Relaxed structures: PdNi4Cu4

Films of PdNi4Cu4 with (001) faces were cut to different thicknesses. Each has the bulk's composition, and bare surfaces. Indices refer to the conventional cell of the ordered crystal (I4/mmm). The in-plane lattice was held at the bulk's, and all atoms relaxed.

PdNi4Cu4 (I4/mmm), spin-polarized, relaxed in PBEsol:
{"group": "I4/mmm", "cell": {"a": 7.561, "c": 3.55}, "sites": [["Cu", "8h", 0.1714, 0.1714, 0.5], ["Ni", "8i", 0, 0.3423, 0], ["Pd", "2a", 0, 0, 0]]}

The (001) surface of PdNi4Cu4 (I4/mmm), 3.5 Å film, spin-polarized, relaxed in r2SCAN:
18
Lattice="7.5847 0 0 0 7.5847 0 0 0 14.7748" pbc="T T F"
Pd 3.792 3.792 6.367
Ni 3.792 1.192 6.589
Cu 1.264 1.264 6.558
Cu 6.321 1.264 6.558
Ni 1.192 3.792 6.589
Ni 6.393 3.792 6.589
Cu 1.264 6.321 6.558
Cu 6.321 6.321 6.558
Ni 3.792 6.393 6.589
Ni 2.6 0 8.186
Ni 4.984 0 8.186
Cu 2.529 2.529 8.217
Cu 5.056 2.529 8.217
Ni 0 2.6 8.186
Ni 0 4.984 8.186
Cu 2.529 5.056 8.217
Cu 5.056 5.056 8.217
Pd 0 0 8.408

The (001) surface of PdNi4Cu4 (I4/mmm), 3.5 Å film, spin-polarized, relaxed in PBEsol:
18
Lattice="7.5612 0 0 0 7.5612 0 0 0 14.7748" pbc="T T F"
Pd 3.781 3.781 6.441
Cu 1.281 1.281 6.53
Cu 6.28 1.281 6.53
Cu 1.281 6.28 6.53
Cu 6.28 6.28 6.53
Ni 3.781 1.212 6.604
Ni 1.212 3.781 6.604
Ni 6.349 3.781 6.604
Ni 3.781 6.349 6.604
Ni 2.569 0 8.171
Ni 4.992 0 8.171
Cu 2.5 2.5 8.245
Cu 5.061 2.5 8.245
Ni 0 2.569 8.171
Ni 0 4.992 8.171
Cu 2.5 5.061 8.245
Cu 5.061 5.061 8.245
Pd 0 0 8.334

The (001) surface of PdNi4Cu4 (I4/mmm), 5.3 Å film, spin-polarized, relaxed in r2SCAN:
27
Lattice="7.5847 0 0 0 7.5847 0 0 0 16.5496" pbc="T T F"
Pd 3.792 3.792 6.342
Cu 1.302 1.302 6.521
Cu 6.282 1.302 6.521
Cu 1.302 6.282 6.521
Cu 6.282 6.282 6.521
Ni 3.792 1.186 6.602
Ni 1.186 3.792 6.602
Ni 6.399 3.792 6.602
Ni 3.792 6.399 6.602
Pd 0 0 8.275
Ni 2.569 0 8.275
Ni 5.015 0 8.275
Cu 2.537 2.537 8.275
Cu 5.048 2.537 8.275
Ni 0 2.569 8.275
Ni 0 5.015 8.275
Cu 2.537 5.048 8.275
Cu 5.048 5.048 8.275
Ni 3.792 1.186 9.948
Ni 1.186 3.792 9.948
Ni 6.399 3.792 9.948
Ni 3.792 6.399 9.948
Cu 1.302 1.302 10.029
Cu 6.282 1.302 10.029
Cu 1.302 6.282 10.029
Cu 6.282 6.282 10.029
Pd 3.792 3.792 10.207

The (001) surface of PdNi4Cu4 (I4/mmm), 5.3 Å film, spin-polarized, relaxed in PBEsol:
27
Lattice="7.5612 0 0 0 7.5612 0 0 0 16.5496" pbc="T T F"
Pd 3.781 3.781 6.354
Cu 1.305 1.305 6.53
Cu 6.257 1.305 6.53
Cu 1.305 6.257 6.53
Cu 6.257 6.257 6.53
Ni 3.781 1.194 6.615
Ni 1.194 3.781 6.615
Ni 6.367 3.781 6.615
Ni 3.781 6.367 6.615
Pd 0 0 8.275
Ni 2.555 0 8.275
Ni 5.007 0 8.275
Cu 2.532 2.532 8.275
Cu 5.03 2.532 8.275
Ni 0 2.555 8.275
Ni 0 5.007 8.275
Cu 2.532 5.03 8.275
Cu 5.03 5.03 8.275
Ni 3.781 1.194 9.935
Ni 1.194 3.781 9.935
Ni 6.367 3.781 9.935
Ni 3.781 6.367 9.935
Cu 1.305 1.305 10.019
Cu 6.257 1.305 10.019
Cu 1.305 6.257 10.019
Cu 6.257 6.257 10.019
Pd 3.781 3.781 10.196

The (001) surface of PdNi4Cu4 (I4/mmm), 7.1 Å film, spin-polarized, relaxed in r2SCAN:
36
Lattice="7.5847 0 0 0 7.5847 0 0 0 18.3244" pbc="T T F"
Pd 3.792 3.792 6.366
Cu 1.298 1.298 6.505
Cu 6.287 1.298 6.505
Cu 1.298 6.287 6.505
Cu 6.287 6.287 6.505
Ni 3.792 1.19 6.59
Ni 1.19 3.792 6.59
Ni 6.395 3.792 6.59
Ni 3.792 6.395 6.59
Pd 0 0 8.24
Ni 2.594 0 8.241
Ni 4.991 0 8.241
Ni 0 2.594 8.241
Ni 0 4.991 8.241
Cu 2.511 2.511 8.259
Cu 5.074 2.511 8.259
Cu 2.511 5.074 8.259
Cu 5.074 5.074 8.259
Ni 3.792 1.198 10.083
Cu 1.281 1.281 10.065
Cu 6.304 1.281 10.065
Ni 1.198 3.792 10.083
Pd 3.792 3.792 10.084
Ni 6.386 3.792 10.083
Cu 1.281 6.304 10.065
Cu 6.304 6.304 10.065
Ni 3.792 6.386 10.083
Ni 2.602 0 11.735
Ni 4.982 0 11.735
Ni 0 2.602 11.735
Ni 0 4.982 11.735
Cu 2.494 2.494 11.819
Cu 5.091 2.494 11.819
Cu 2.494 5.091 11.819
Cu 5.091 5.091 11.819
Pd 0 0 11.959

The (001) surface of PdNi4Cu4 (I4/mmm), 7.1 Å film, spin-polarized, relaxed in PBEsol:
36
Lattice="7.5612 0 0 0 7.5612 0 0 0 18.3244" pbc="T T F"
Pd 3.781 3.781 6.398
Cu 1.312 1.312 6.516
Cu 6.249 1.312 6.516
Cu 1.312 6.249 6.516
Cu 6.249 6.249 6.516
Ni 3.781 1.196 6.623
Ni 1.196 3.781 6.623
Ni 6.365 3.781 6.623
Ni 3.781 6.365 6.623
Pd 0 0 8.211
Ni 2.57 0 8.272
Ni 4.991 0 8.272
Cu 2.507 2.507 8.275
Cu 5.054 2.507 8.275
Ni 0 2.57 8.272
Ni 0 4.991 8.272
Cu 2.507 5.054 8.275
Cu 5.054 5.054 8.275
Cu 1.273 1.273 10.05
Cu 6.288 1.273 10.05
Cu 1.273 6.288 10.05
Cu 6.288 6.288 10.05
Ni 3.781 1.21 10.052
Ni 1.21 3.781 10.052
Pd 3.781 3.781 10.113
Ni 6.351 3.781 10.052
Ni 3.781 6.351 10.052
Ni 2.585 0 11.702
Ni 4.977 0 11.702
Ni 0 2.585 11.702
Ni 0 4.977 11.702
Cu 2.469 2.469 11.808
Cu 5.092 2.469 11.808
Cu 2.469 5.092 11.808
Cu 5.092 5.092 11.808
Pd 0 0 11.926
